Ni2Cu3Pt3Al2 (Pm)

Ni2Cu3Pt3Al2 was modelled from NiCu3Al (R3m; itself made from Cu by substitution) by replacing 50% of the Cu by Ag in an ordered pattern, then replacing Ag by Pt.

How was it computed?
r2SCAN: meta-GGA DFT (VASP), gave the structure
PBEsol: plane-wave DFT (VASP), relaxed for itself
MACE-MPA-0: machine-learned potential, relaxed for itself

Computing times, on virtual CPUs of a shared AMD EPYC server
Method | k-points | One run
r2SCAN (VASP) | 11×7×3 | not given
PBEsol (VASP) | 11×7×3 | not given
TM (VASP) | 11×7×3 | not given
r2SCAN+rVV10 (VASP) | 11×7×3 | not given
MACE-MPA-0 | n/a | under 1 s on 1 CPU
PBEsol+DMFT (w2dynamics) | 12×8×4 | 14 min on 16 CPUs
One run is the wall time to compute the 10-atom cell from scratch, at fixed geometry with those k-points, plus any analysis of its bands, orbitals and charges, which differs between methods. DMFT's k-points and times are for primitive cells, which can have fewer atoms, and one run covers its bands and all the iterations of its loop.

r2SCAN tends to overstate a metal's moments. The spins were started parallel, and another order may lie lower.

Where are the atoms?
{"space_group": "Pm (No. 6)", "abc_angstrom": [4.593, 2.767, 10.471], "angles": [90, 96.98, 90], "sites": [["Al", "1a", 0.9976, 0, 0.998], ["Al", "1b", 0.4967, 0.5, 0.9978], ["Ni", "1a", 0.1987, 0, 0.6014], ["Ni", "1b", 0.7095, 0.5, 0.6002], ["Pt", "1b", 0.099, 0.5, 0.8047], ["Cu", "1a", 0.5971, 0, 0.7946], ["Cu", "1a", 0.8044, 0, 0.4053], ["Pt", "1b", 0.308, 0.5, 0.4095], ["Pt", "1b", 0.8915, 0.5, 0.188], ["Cu", "1a", 0.3974, 0, 0.2005]]}

What does the calculation predict?
Property | Method and value
Formation energy (eV/atom) | r2SCAN gives −0.256, PBEsol gives −0.224, MACE-MPA-0 gives −0.256
Spin moment per atom (μB) | r2SCAN gives 0.16, PBEsol gives 0.07
Volume per atom (Å³) | r2SCAN gives 13.21, PBEsol gives 12.98, MACE-MPA-0 gives 13.50
Bulk modulus (GPa) | MACE-MPA-0 gives 163

It has no band gap in r2SCAN, and the states at the Fermi level are mainly Ni d and Pt d. Dynamical mean-field theory (PBEsol+DMFT in w2dynamics; U = 8.5 eV and J = 0.93 eV on Ni d) describes the paramagnet at 600 K. Such results depend on U and J. The paramagnet is a Fermi liquid. It has a mass enhancement of 1.8 and no large unscreened d moment.

What is known of its stability?
At 0 K, MACE-MPA-0 finds no imaginary vibration in a supercell of 80 atoms.